Relaxed structures: SnPtS2Se2

In SnPtS2Se2, a fraction x of the Sn atoms was replaced by W. Every composition used one cell of 12 atoms with 2 of these sites, and the atoms and the lattice relaxed.

SnPtS2Se2 (P-3m1), relaxed in r2SCAN+rVV10:
{"group": "P-3m1", "cell": {"a": 3.687, "c": 11.506}, "sites": [["Pt", "1b", 0, 0, 0.5], ["S", "2d", "1/3", "2/3", 0.8732], ["Se", "2d", "1/3", "2/3", 0.3852], ["Sn", "1a", 0, 0, 0]]}

SnPtS2Se2 (started in P-3m1), relaxed in rVV10 (doubtful: it relaxed to a cell whose proportions differ from the given one's by over 8%):
{"group": "C2/m", "cell": {"a": 6.565, "b": 3.792, "c": 11.008, "beta": 90.01}, "sites": [["Pt", "2c", 0, 0, 0.5], ["S", "4i", 0.1666, 0.5, 0.1348], ["Se", "4i", 0.1667, 0.5, 0.6207], ["Sn", "2a", 0, 0, 0]]}

SnWPt2S4Se4 (C2/m), unstable to distortion according to a learned potential, relaxed in rVV10 (doubtful: two programs disagree under rVV10):
{"group": "C2/m", "cell": {"a": 22.45, "b": 3.676, "c": 6.666, "beta": 105.78}, "sites": [["Pt", "4i", 0.2496, 0.5, 0.749], ["S", "4i", 0.0637, 0.5, 0.2076], ["S", "4i", 0.0654, 0, 0.7711], ["Se", "4i", 0.1872, 0, 0.5196], ["Se", "4i", 0.1883, 0.5, 0.0228], ["Sn", "2d", 0, 0.5, 0.5], ["W", "2a", 0, 0, 0]]}

WPtS2Se2 (C2/m), relaxed in r2SCAN+rVV10:
{"group": "C2/m", "cell": {"a": 6.028, "b": 3.481, "c": 11.603, "beta": 90.05}, "sites": [["Pt", "2c", 0, 0, 0.5], ["S", "4i", 0.1664, 0.5, 0.1219], ["Se", "4i", 0.1669, 0.5, 0.6243], ["W", "2a", 0, 0, 0]]}

WPtS2Se2 (C2/m), relaxed in rVV10 (doubtful: it relaxed to a cell whose proportions differ from the given one's by over 8%):
{"group": "C2/m", "cell": {"a": 6.148, "b": 3.55, "c": 11.501, "beta": 90.04}, "sites": [["Pt", "2c", 0, 0, 0.5], ["S", "4i", 0.1665, 0.5, 0.1237], ["Se", "4i", 0.1668, 0.5, 0.6279], ["W", "2a", 0, 0, 0]]}
